Trigonal CsZnInF6 from first principles

CsZnInF6 was derived from CsHgAlF6 (P312) by replacing Hg by Zn, then replacing Al by In.

How was it computed?
Our DFT code relaxed the cell in r2SCAN, with our DFT code's soft PAW datasets, plane waves to 500 eV, Gaussian smearing of 0.02 eV. That geometry also served for the hybrid HSE06 (our DFT code). A copy was also relaxed with PBEsol (our DFT code).

Computing times, on virtual CPUs of a shared AMD EPYC server
Method | k-points | One run
r2SCAN (our DFT code) | 6×6×4 | 40 s on 1 CPU
PBEsol (our DFT code) | 6×6×4 | 26 s on 1 CPU
SCAN+rVV10 (VASP) | 6×6×4 | not given
r2SCAN+SOC (our DFT code) | 6×6×4 | 93 s on 1 CPU
DSH (our DFT code) | 3×3×2 | 70 s on 1 CPU
HSE06 (our DFT code) | 4×4×3 | 95 s on 1 CPU
HSE06+BSE (VASP) | 5×5×4 | not given
One run is the wall time to compute the 9-atom cell from scratch, at fixed geometry with those k-points, plus any analysis of its bands, orbitals and charges, which differs between methods. One run of DSH (our DFT code) leaves out the run for its permittivity. Semilocal runs correct the energies, forces and stresses of HSE06 (our DFT code) for a coarse k-mesh, and a single run's time leaves them out. The time of a method with +BSE in its name includes its semilocal bands and screening, but not the run whose gap it borrows.

The HSE06 k-mesh is coarse, which can put its gap about 0.05 eV off.

Where are the atoms?
data_CsZnInF6
_symmetry_space_group_name_H-M 'P312'
_symmetry_Int_Tables_number 149
_cell_length_a 5.547
_cell_length_b 5.547
_cell_length_c 6.482
_cell_angle_alpha 90
_cell_angle_beta 90
_cell_angle_gamma 120
loop_
_atom_site_label
_atom_site_fract_x
_atom_site_fract_y
_atom_site_fract_z
F1 0.006 0.6153 0.3235
In1 0.6667 0.3333 0.5
Cs1 0 0 0
Zn1 0.3333 0.6667 0.5

Cs has 6 F at 3.00 Å; Zn has 6 F at 2.04 Å; In has 6 F at 2.09 Å.

What does the calculation predict?
Property | r2SCAN | HSE06 | PBEsol
Band gap (eV) | 5.10 | 6.74 | 4.34
Formation energy (eV/atom) | −2.811 | n/a | −2.550
Volume per atom (Å³) | 19.19 | n/a | 19.06
Mean static permittivity | 5.4 | n/a | 5.8
Bulk modulus (GPa) | n/a | n/a | 32
Harmonic-mean electron mass (m_e) | 0.610 | 0.591 | 0.615

In r2SCAN the gap is nearly direct; the valence edge is mainly F p and Zn d; the conduction edge is mainly Cs s and In s. The hybrid DSH in our DFT code disagrees on the band gap, giving 11.18 eV. Excitons were added by the Bethe-Salpeter equation (HSE06+BSE, in VASP), on PBEsol bands moved rigidly to the gap of HSE06. In tests, such excitons' binding energies lay up to 35% above those of published calculations. The ions are held still. In a polar crystal their screening weakens the real binding, at times severalfold if it is well under 1 eV. The equation's k-mesh and limited bands can put its refractive index 5% off, or 10% near the absorption edge. HSE06's gap is often 1 to 3 eV too narrow in a wide-gap crystal, and about 1 eV in a thin film, which puts the excitons too low by as much, and an index up to 15% too high. In HSE06+BSE, the lowest direct exciton's binding energy is 1.96 eV, the lowest bright exciton's energy is 5.49 eV and the mean refractive index at 589 nm is 1.49. The binding energy counts from the smallest direct gap, and that exciton is dark or weak.

What has been measured?
A sample of this composition has been made, with a cell that fits Fd-3m (Jesse et al., 1977).

What is known of its stability?
At 0 K, r2SCAN finds no imaginary vibration at the zone centre.